Relaxed structures: Ru7CoAl8

In Ru7CoAl8, one Ru atom in 14 (site 1 of 4) was replaced by Fe or Cu. All runs used one cell of 32 atoms, in which the atoms and the lattice relaxed.

Ru7CoAl8 (Cmmm), relaxed in PBEsol:
{"group": "Cmmm", "cell": {"a": 5.914, "b": 8.384, "c": 8.376}, "sites": [["Al", "4e", 0.25, 0.25, 0], ["Al", "4f", 0.25, 0.25, 0.5], ["Al", "8o", 0.2476, 0, 0.2472], ["Co", "2a", 0, 0, 0], ["Ru", "2b", 0, 0.5, 0], ["Ru", "2c", 0, 0.5, 0.5], ["Ru", "2d", 0, 0, 0.5], ["Ru", "8n", 0, 0.2495, 0.2481]]}

Ru7CoAl8 (Cmmm), relaxed in HSE06:
{"group": "Cmmm", "cell": {"a": 5.911, "b": 8.368, "c": 8.368}, "sites": [["Al", "4e", 0.25, 0.25, 0], ["Al", "4f", 0.25, 0.25, 0.5], ["Al", "8o", 0.2494, 0, 0.2484], ["Co", "2a", 0, 0, 0], ["Ru", "2b", 0, 0.5, 0], ["Ru", "2c", 0, 0.5, 0.5], ["Ru", "2d", 0, 0, 0.5], ["Ru", "8n", 0, 0.2475, 0.2463]]}

Ru7CoAl8 (Cmmm), relaxed in HISS:
{"group": "Cmmm", "cell": {"a": 5.905, "b": 8.33, "c": 8.327}, "sites": [["Al", "4e", 0.25, 0.25, 0], ["Al", "4f", 0.25, 0.25, 0.5], ["Al", "8o", 0.25, 0, 0.2491], ["Co", "2a", 0, 0, 0], ["Ru", "2b", 0, 0.5, 0], ["Ru", "2c", 0, 0.5, 0.5], ["Ru", "2d", 0, 0, 0.5], ["Ru", "8n", 0, 0.2468, 0.2456]]}

Fe substituting for Ru (site 1 of 4) in Ru7CoAl8 (Cmmm), 1 in 14, spin-polarized, relaxed in PBEsol:
{"group": "Immm", "cell": {"a": 5.912, "b": 8.368, "c": 16.721}, "sites": [["Al", "8k", 0.25, 0.25, 0.25], ["Al", "8m", 0.2438, 0, 0.3726], ["Al", "8m", 0.2465, 0, 0.1264], ["Al", "8n", 0.2475, 0.2507, 0.5], ["Co", "4i", 0, 0, 0.249], ["Fe", "2d", 0, 0.5, 0], ["Ru", "2a", 0, 0, 0], ["Ru", "2b", 0, 0.5, 0.5], ["Ru", "2c", 0, 0, 0.5], ["Ru", "4j", 0, 0.5, 0.2498], ["Ru", "8l", 0, 0.2497, 0.374], ["Ru", "8l", 0, 0.2542, 0.1237]]}

Fe substituting for Ru (site 1 of 4) in Ru7CoAl8 (Cmmm), 1 in 14, spin-polarized, relaxed in r2SCAN (doubtful):
{"group": "Immm", "cell": {"a": 5.939, "b": 8.4, "c": 16.779}, "sites": [["Al", "8k", 0.25, 0.25, 0.25], ["Al", "8m", 0.2376, 0, 0.3695], ["Al", "8m", 0.2463, 0, 0.1255], ["Al", "8n", 0.2413, 0.2555, 0.5], ["Co", "4i", 0, 0, 0.2468], ["Fe", "2d", 0, 0.5, 0], ["Ru", "2a", 0, 0, 0], ["Ru", "2b", 0, 0.5, 0.5], ["Ru", "2c", 0, 0, 0.5], ["Ru", "4j", 0, 0.5, 0.2504], ["Ru", "8l", 0, 0.2496, 0.3732], ["Ru", "8l", 0, 0.2583, 0.1217]]}

Cu substituting for Ru (site 1 of 4) in Ru7CoAl8 (Cmmm), 1 in 14, relaxed in PBEsol:
{"group": "Immm", "cell": {"a": 5.922, "b": 8.37, "c": 16.725}, "sites": [["Al", "8k", 0.25, 0.25, 0.25], ["Al", "8m", 0.2425, 0, 0.3715], ["Al", "8m", 0.2473, 0, 0.1263], ["Al", "8n", 0.2466, 0.2521, 0.5], ["Co", "4i", 0, 0, 0.2485], ["Cu", "2d", 0, 0.5, 0], ["Ru", "2a", 0, 0, 0], ["Ru", "2b", 0, 0.5, 0.5], ["Ru", "2c", 0, 0, 0.5], ["Ru", "4j", 0, 0.5, 0.2498], ["Ru", "8l", 0, 0.2493, 0.3743], ["Ru", "8l", 0, 0.2528, 0.1243]]}

Cu substituting for Ru (site 1 of 4) in Ru7CoAl8 (Cmmm), 1 in 14, relaxed in r2SCAN:
{"group": "Immm", "cell": {"a": 5.929, "b": 8.388, "c": 16.763}, "sites": [["Al", "8k", 0.25, 0.25, 0.25], ["Al", "8m", 0.2419, 0, 0.3712], ["Al", "8m", 0.2479, 0, 0.126], ["Al", "8n", 0.2454, 0.2528, 0.5], ["Co", "4i", 0, 0, 0.248], ["Cu", "2d", 0, 0.5, 0], ["Ru", "2a", 0, 0, 0], ["Ru", "2b", 0, 0.5, 0.5], ["Ru", "2c", 0, 0, 0.5], ["Ru", "4j", 0, 0.5, 0.2498], ["Ru", "8l", 0, 0.2486, 0.3738], ["Ru", "8l", 0, 0.2528, 0.1242]]}

Cu substituting for Ru (site 1 of 4) in Ru7CoAl8 (Cmmm), 1 in 14, relaxed in HSE06:
{"group": "Immm", "cell": {"a": 5.92, "b": 8.366, "c": 16.703}, "sites": [["Al", "8k", 0.25, 0.25, 0.25], ["Al", "8m", 0.2407, 0, 0.3699], ["Al", "8m", 0.2489, 0, 0.1247], ["Al", "8n", 0.2429, 0.2557, 0.5], ["Co", "4i", 0, 0, 0.2464], ["Cu", "2d", 0, 0.5, 0], ["Ru", "2a", 0, 0, 0], ["Ru", "2b", 0, 0.5, 0.5], ["Ru", "2c", 0, 0, 0.5], ["Ru", "4j", 0, 0.5, 0.2507], ["Ru", "8l", 0, 0.2466, 0.3726], ["Ru", "8l", 0, 0.2538, 0.124]]}

Cu substituting for Ru (site 1 of 4) in Ru7CoAl8 (Cmmm), 1 in 14, relaxed in HISS:
{"group": "Immm", "cell": {"a": 5.9, "b": 8.333, "c": 16.636}, "sites": [["Al", "8k", 0.25, 0.25, 0.25], ["Al", "8m", 0.2404, 0, 0.3696], ["Al", "8m", 0.2488, 0, 0.1247], ["Al", "8n", 0.2425, 0.2561, 0.5], ["Co", "4i", 0, 0, 0.2463], ["Cu", "2d", 0, 0.5, 0], ["Ru", "2a", 0, 0, 0], ["Ru", "2b", 0, 0.5, 0.5], ["Ru", "2c", 0, 0, 0.5], ["Ru", "4j", 0, 0.5, 0.2508], ["Ru", "8l", 0, 0.2463, 0.3726], ["Ru", "8l", 0, 0.2536, 0.124]]}
